Tetragonal SrPbMo2O8 from first principles

This crystal was modelled from SrMoO4 (I41/a) by replacing 50% of the Sr by Pb in an ordered pattern.

Method
VASP relaxed the cell in PBEsol, with PBE PAW potentials (O, Sr_sv, Mo_sv, Pb_d), a 520 eV cutoff, Gaussian smearing of 0.02 eV. That geometry also served for G0W0@PBE (VASP).

Computing times, on virtual CPUs of a shared Intel Xeon server
Method | k-points | One run
PBEsol (VASP) | 5×5×5 | not given
r2SCAN (GPAW) | 5×5×5 | 9.9 min on 8 CPUs
HSE06 (VASP) | 3×3×3 | not given
G0W0@PBE (VASP) | 2×2×2 | not given
One run is the wall time to compute the 12-atom cell from scratch, at fixed geometry with those k-points, plus any analysis of its bands, orbitals and charges, which differs between methods.

The G0W0@PBE gap is rough, as its k-mesh is coarse. Spin-orbit coupling is left out of the properties listed below, though the crystal holds Pb. The thermal expansion is from quasi-harmonic theory to first order, for the perfect crystal. Against 85 measured crystals, PBEsol's mean coefficient was typically 8% off in insulators and 12% in metals, mostly too low, and one time in ten a quarter off or more. The phonons were computed in supercells, with k-meshes of their own. The learned potential's expansion is only a rough guide: typically 10% off PBEsol's, and at times a third or more.

Structure
The crystal is tetragonal (I-4). Its primitive cell in extended XYZ format, in Å:
12
Lattice="-5.4115 0 0 0 5.4115 0 2.7058 -2.7058 -5.9665" pbc="T T T"
O -1.272 1.935 -3.958
O -1.274 -0.752 -4.978
O 0.771 1.434 -2.008
O -0.771 3.977 -2.008
O -1.954 1.431 -0.988
O 1.274 0.752 -4.978
O 1.272 3.477 -3.958
O -3.457 3.98 -0.988
Pb 0 0 0
Sr -2.706 0 -2.983
Mo -2.706 2.706 0
Mo 0 2.706 -2.983

Stability
At 0 K, PBEsol finds no imaginary vibration at the zone centre.

Properties
Property | Method and value
Band gap (eV) | PBEsol gives 2.90, G0W0@PBE gives 4.78
Formation energy (eV/atom) | PBEsol gives −2.265
Volume per atom (Å³) | PBEsol gives 14.56
Mean linear thermal expansion coefficient at 300 K (10⁻⁶/K) | PBEsol gives 13.9

In PBEsol the gap is indirect; the valence edge is mainly O p and Pb s; the conduction edge is mainly Mo d.